Computed properties of Nb6VAl (Pm-3)

This crystal was derived from Nb6WAl (Pm-3) by replacing W by V.

How was it computed?
Our DFT code relaxed the cell in r2SCAN, with our DFT code's soft PAW datasets, plane waves to 500 eV, Gaussian smearing of 0.1 eV. A copy was also relaxed with PBEsol (our DFT code).

Computing times, on virtual CPUs of a shared AMD EPYC server
Method | k-points | One run
r2SCAN (our DFT code) | 8×8×8 | 39 s on 1 CPU
PBEsol (our DFT code) | 8×8×8 | 19 s on 1 CPU
TASK (VASP) | 8×8×8 | not given
r2SCAN+D3(BJ)+SOC (our DFT code) | 8×8×8 | 80 s on 1 CPU
HSE06 (our DFT code) | 7×7×7 | 39 s on 6 CPUs
PBEsol+DMFT (w2dynamics) | 8×8×8 | not given
One run is the wall time to compute the 8-atom cell from scratch, at fixed geometry with those k-points, plus any analysis of its bands, orbitals and charges, which differs between methods. DMFT's k-points and times are for primitive cells, which can have fewer atoms, and one run covers its bands and all the iterations of its loop.

The resistivity is only the part that phonons cause in a perfect, ordered crystal, by the Boltzmann equation with harmonic phonons and no thermal expansion. In tests, half of 74 compounds measured 1.1 to 2 times r2SCAN's value, or 1.2 to 2.1 times PBEsol's, in part from their defects. A quarter measured more, carbides often several times as much, and a few about a third less than was computed. With a mean free path under about 3 nm a real metal's resistivity begins to saturate. That is left out, and may be why PBEsol puts titanium's and vanadium's about 25% high. Vanadium's is 60% high in r2SCAN, which makes its coupling too strong.

Where are the atoms?
The crystal is cubic (Pm-3). Its primitive cell in extended XYZ format, in Å:
8
Lattice="5.1695 0 0 0 5.1695 0 0 0 5.1695" pbc="T T T"
Al 2.585 2.585 2.585
Nb 1.267 0 2.585
Nb 3.902 0 2.585
Nb 2.585 1.267 0
Nb 2.585 3.902 0
Nb 0 2.585 1.267
Nb 0 2.585 3.902
V 0 0 0

What is known of its stability?
At 0 K, r2SCAN finds no imaginary vibration in a supercell of 64 atoms.

What does the calculation predict?
Property | Method and value
Formation energy (eV/atom) | r2SCAN gives −0.124, PBEsol gives −0.096
Volume per atom (Å³) | r2SCAN gives 17.27, PBEsol gives 16.85
Resistivity from phonons at 300 K (mean over directions), in μΩ cm | r2SCAN gives 84.4, PBEsol gives 80.0
Bulk modulus (GPa) | PBEsol gives 180

It has no band gap in r2SCAN, and the states at the Fermi level are mainly Nb d and V d. It has none in HSE06 either. Dynamical mean-field theory (PBEsol+DMFT in w2dynamics; U = 3 eV and J = 0.48 eV on Nb d; U = 4.9 eV and J = 0.64 eV on V d) describes the paramagnet at 600 K. Such results depend on U and J. The paramagnet is a Fermi liquid. It has a mass enhancement of 1.2 and no large unscreened d moment.